Relaxed structures: ZrIr7

In ZrIr7, every Zr atom was replaced by Nb or Hf. Each began in the structure of ZrIr7, and the atoms and the lattice relaxed within its symmetry.

ZrIr7 (Fm-3m), relaxed in rVV10 (Quantum ESPRESSO):
{"group": "Fm-3m", "cell": {"a": 7.911}, "sites": [["Ir", "4b", 0, 0, 0.5], ["Ir", "24d", 0, 0.25, 0.25], ["Zr", "4a", 0, 0, 0]]}

NbIr7 (Fm-3m), relaxed in OFR2 (VASP):
{"group": "Fm-3m", "cell": {"a": 7.728}, "sites": [["Ir", "4b", 0, 0, 0.5], ["Ir", "24d", 0, 0.25, 0.25], ["Nb", "4a", 0, 0, 0]]}

HfIr7 (Fm-3m), relaxed in rVV10 (Quantum ESPRESSO):
{"group": "Fm-3m", "cell": {"a": 7.9}, "sites": [["Hf", "4a", 0, 0, 0], ["Ir", "4b", 0, 0, 0.5], ["Ir", "24d", 0, 0.25, 0.25]]}

HfIr7 (Fm-3m), relaxed in r2SCAN+SOC (our DFT code):
{"group": "Fm-3m", "cell": {"a": 7.784}, "sites": [["Hf", "4a", 0, 0, 0], ["Ir", "4b", 0, 0, 0.5], ["Ir", "24d", 0, 0.25, 0.25]]}

HfIr7 (Fm-3m), relaxed in OFR2 (VASP):
{"group": "Fm-3m", "cell": {"a": 7.762}, "sites": [["Hf", "4a", 0, 0, 0], ["Ir", "4b", 0, 0, 0.5], ["Ir", "24d", 0, 0.25, 0.25]]}

NbIr7 (Fm-3m), held on the lattice of ZrIr7, relaxed in r2SCAN (our DFT code):
{"group": "Fm-3m", "cell": {"a": 7.794}, "sites": [["Ir", "4b", 0, 0, 0.5], ["Ir", "24d", 0, 0.25, 0.25], ["Nb", "4a", 0, 0, 0]]}

NbIr7 (Fm-3m), held on the lattice of ZrIr7, relaxed in PBEsol (our DFT code):
{"group": "Fm-3m", "cell": {"a": 7.759}, "sites": [["Ir", "4b", 0, 0, 0.5], ["Ir", "24d", 0, 0.25, 0.25], ["Nb", "4a", 0, 0, 0]]}

NbIr7 (Fm-3m), held on the lattice of ZrIr7, relaxed in r2SCAN+SOC (our DFT code):
{"group": "Fm-3m", "cell": {"a": 7.796}, "sites": [["Ir", "4b", 0, 0, 0.5], ["Ir", "24d", 0, 0.25, 0.25], ["Nb", "4a", 0, 0, 0]]}

NbIr7 (Fm-3m), held on the lattice of ZrIr7, relaxed in OFR2 (VASP):
{"group": "Fm-3m", "cell": {"a": 7.777}, "sites": [["Ir", "4b", 0, 0, 0.5], ["Ir", "24d", 0, 0.25, 0.25], ["Nb", "4a", 0, 0, 0]]}
